Relaxed structures: Ba4Zn2AsPBi2

Biaxial strain was applied to Ba4Zn2AsPBi2 in the (001) plane. Positive strain is tensile. Indices refer to the conventional cell of the ordered crystal (Cm). The atoms and the rest of the lattice relaxed, so that the only stress is the imposed one.

Ba4Zn2AsPBi2 (Cm), -1.5% biaxial strain in the (001) plane, relaxed in PBE (Quantum ESPRESSO):
{"group": "Cm", "cell": {"a": 15.37, "b": 6.782, "c": 7.172, "beta": 115.83}, "sites": [["As", "2a", 0.3897, 0.5, 0.4496], ["Ba", "2a", 0.1395, 0.5, 0.1755], ["Ba", "2a", 0.1453, 0, 0.6042], ["Ba", "2a", 0.3667, 0.5, 0.9336], ["Ba", "2a", 0.3692, 0, 0.2991], ["Bi", "2a", 0.113, 0, 0.0714], ["Bi", "2a", 0.1137, 0.5, 0.6445], ["P", "2a", 0.3941, 0, 0.8466], ["Zn", "4b", 0.4845, 0.2418, 0.7378]]}

Ba4Zn2AsPBi2 (Cm), +1.5% biaxial strain in the (001) plane, relaxed in PBE (Quantum ESPRESSO):
{"group": "Cm", "cell": {"a": 15.701, "b": 6.989, "c": 7.103, "beta": 116.28}, "sites": [["As", "2a", 0.392, 0, 0.8373], ["Ba", "2a", 0.1406, 0.5, 0.1732], ["Ba", "2a", 0.141, 0, 0.6031], ["Ba", "2a", 0.3667, 0, 0.3109], ["Ba", "2a", 0.3669, 0.5, 0.9323], ["Bi", "2a", 0.1119, 0.5, 0.6445], ["Bi", "2a", 0.1128, 0, 0.0774], ["P", "2a", 0.3958, 0.5, 0.4579], ["Zn", "4b", 0.4861, 0.2565, 0.7317]]}

Ba4Zn2AsPBi2 (Cm), +3% biaxial strain in the (001) plane, relaxed in PBE (Quantum ESPRESSO):
{"group": "Cm", "cell": {"a": 15.688, "b": 7.092, "c": 7.084, "beta": 115.1}, "sites": [["As", "2a", 0.1071, 0, 0.1603], ["Ba", "2a", 0.1332, 0, 0.6847], ["Ba", "2a", 0.134, 0.5, 0.0718], ["Ba", "2a", 0.3587, 0, 0.3972], ["Ba", "2a", 0.3624, 0.5, 0.833], ["Bi", "2a", 0.3877, 0, 0.9241], ["Bi", "2a", 0.3884, 0.5, 0.3586], ["P", "2a", 0.1023, 0.5, 0.5339], ["Zn", "4b", 0.0132, 0.2558, 0.2682]]}

Ba4Zn2AsPBi2 (Cm), +3% biaxial strain in the (001) plane, other dimensions held, relaxed in PBE (Quantum ESPRESSO):
{"group": "Cm", "cell": {"a": 15.909, "b": 7.092, "c": 7.177, "beta": 116.09}, "sites": [["As", "2a", 0.3937, 0, 0.8364], ["Ba", "2a", 0.1372, 0.5, 0.1684], ["Ba", "2a", 0.1393, 0, 0.6026], ["Ba", "2a", 0.3663, 0.5, 0.9224], ["Ba", "2a", 0.3666, 0, 0.3166], ["Bi", "2a", 0.1115, 0.5, 0.6444], ["Bi", "2a", 0.1125, 0, 0.0772], ["P", "2a", 0.3983, 0.5, 0.4663], ["Zn", "4b", 0.4873, 0.2563, 0.7328]]}
